Computed properties of In4GaAlSb6 (Pm)

The starting structure is that of InSb (F-43m), with 1/6 of the In replaced by Al and 1/6 of the In replaced by Ga in one ordered arrangement.

How was it computed?
Structure relaxed by r2SCAN in the program VASP. Also run on that structure: revTPSS (VASP). Relaxed separately: PBE (VASP) and the machine-learned potential PET-OMat-S.

Computing times, on virtual CPUs of a shared server
Method | k-points | One run
r2SCAN (VASP) | 4×7×3 | not given
r2SCAN (GPAW) | 4×7×3 | 26 min on 8 CPUs
PBE (VASP) | 4×7×3 | not given
revTPSS (VASP) | 4×7×3 | not given
PET-OMat-S | n/a | under 1 s on 1 CPU
One run is the wall time to compute the 12-atom cell from scratch, at fixed geometry with those k-points, plus any analysis of its bands, orbitals and charges, which differs between methods.

What does the calculation predict?
Property | Method and value
Band gap (eV) | r2SCAN gives 0.19, PBE gives 0.00, revTPSS gives 0.00
Formation energy (eV/atom) | r2SCAN gives −0.232, PBE gives −0.126, PET-OMat-S gives −0.111
Volume per atom (Å³) | r2SCAN gives 33.12, PBE gives 34.28, PET-OMat-S gives 34.31
Bulk modulus (GPa) | PET-OMat-S gives 38

The r2SCAN gap is so narrow that the bands may be crossed or inverted.

What is known of its stability?
At 0 K, PET-OMat-S finds no imaginary vibration in a supercell of 48 atoms.

Where are the atoms?
The crystal is monoclinic (Pm). Its primitive cell in extended XYZ format, in Å:
12
Lattice="7.87 0 -0.0071 0 4.5392 0 -0.0101 0 11.125" pbc="T T T"
Al 2.641 0 3.707
Ga 5.217 0 7.412
In -0.007 0 11.115
In 3.924 2.27 11.109
In 6.544 2.27 3.776
In 1.319 2.27 7.358
Sb 4.008 2.27 8.283
Sb 7.767 0 8.268
Sb 1.41 2.27 4.533
Sb 2.634 0 1.016
Sb 5.146 0 4.733
Sb 6.552 2.27 0.96

Al has 4 Sb at 2.69 to 2.71 Å; In has 4 Sb at 2.79 to 2.84 Å; Ga has 4 Sb at 2.68 to 2.71 Å.